Computed properties of Sn3ZnTe4 (R-3m)

The starting structure is that of Pb3CdSe4 (R-3m), with Se replaced by Te and Cd replaced by Zn and Pb replaced by Sn.

Method
We optimised the atoms and lattice with plane-wave r2SCAN in our DFT code, keeping the symmetry. For comparison we relaxed it with PBEsol (our DFT code) and the machine-learned potential PET-MAD-S 1.6.

Computing times, on virtual CPUs of a shared AMD EPYC server
Method | k-points | One run
r2SCAN (our DFT code) | 10×10×10 | 1.8 min on 2 CPUs
r2SCAN (VASP) | 10×10×10 | not given
PBEsol (our DFT code) | 10×10×10 | 1.7 min on 1 CPU
mBEEF (VASP) | 10×10×10 | not given
r2SCAN+SOC (our DFT code) | 10×10×10 | 4.7 min on 6 CPUs
HSE06 (our DFT code) | 8×8×8 | 52 s on 16 CPUs
PET-MAD-S 1.6 | n/a | under 1 s on 1 CPU
One run is the wall time to compute the 8-atom cell from scratch, at fixed geometry with those k-points, plus any analysis of its bands, orbitals and charges, which differs between methods.

A machine-learned potential finds that this structure, once disturbed, distorts and gains at least 50 meV per atom. The density of states is a broadened average over interpolated bands, and can be 20% or more from the value at the Fermi level itself.

Structure
Trigonal, R-3m (No. 166, hexagonal axes), with a = 4.393 Å, c = 42.981 Å
Zn 3a (0, 0, 0)
Sn 6c (0, 0, 0.2539), 3b (0, 0, 1/2)
Te 6c (0, 0, 0.1230), 6c (0, 0, 0.3687)

Properties
Property | r2SCAN | PBEsol | PET-MAD-S 1.6
Formation energy (eV/atom) | −0.234 | −0.241 | −0.259
Volume per atom (Å³) | 29.93 | 28.79 | 29.96
Bulk modulus (GPa) | n/a | n/a | 41
Density of states at E_F (states/eV per atom) | 0.13 | 0.18 | n/a

It has no band gap in r2SCAN, and the states at the Fermi level are mainly Sn p and Te p. It has none in HSE06 either.

Stability
At 0 K, PET-MAD-S 1.6 finds it unstable, with imaginary vibration at the zone centre (down to 51i cm⁻¹).